Relaxed structures: MoB

Biaxial strain was applied to MoB in the (001) plane. Positive strain is tensile. The atoms and the rest of the lattice relaxed, so that the only stress is the imposed one.

MoB (I41/amd), relaxed in LDA (VASP):
{"group": "I4_1/amd", "origin": 2, "cell": {"a": 3.09, "c": 16.822}, "sites": [["B", "8e", 0, 0.25, 0.2198], ["Mo", "8e", 0, 0.25, 0.072]]}

MoB (I41/amd), -0.8% biaxial strain in the (001) plane, relaxed in LDA (VASP):
{"group": "I4_1/amd", "origin": 2, "cell": {"a": 3.065, "c": 16.916}, "sites": [["B", "8e", 0, 0.25, 0.2199], ["Mo", "8e", 0, 0.25, 0.0721]]}

MoB (I41/amd), -1.6% biaxial strain in the (001) plane, relaxed in LDA (VASP):
{"group": "I4_1/amd", "origin": 2, "cell": {"a": 3.041, "c": 17.016}, "sites": [["B", "8e", 0, 0.25, 0.2201], ["Mo", "8e", 0, 0.25, 0.0721]]}

MoB (I41/amd), -2.4% biaxial strain in the (001) plane, relaxed in LDA (VASP):
{"group": "I4_1/amd", "origin": 2, "cell": {"a": 3.016, "c": 17.123}, "sites": [["B", "8e", 0, 0.25, 0.2203], ["Mo", "8e", 0, 0.25, 0.0721]]}

MoB (I41/amd), -2.4% biaxial strain in the (001) plane, other dimensions held, relaxed in LDA (VASP):
{"group": "I4_1/amd", "origin": 2, "cell": {"a": 3.016, "c": 16.822}, "sites": [["B", "8e", 0, 0.25, 0.22], ["Mo", "8e", 0, 0.25, 0.0723]]}
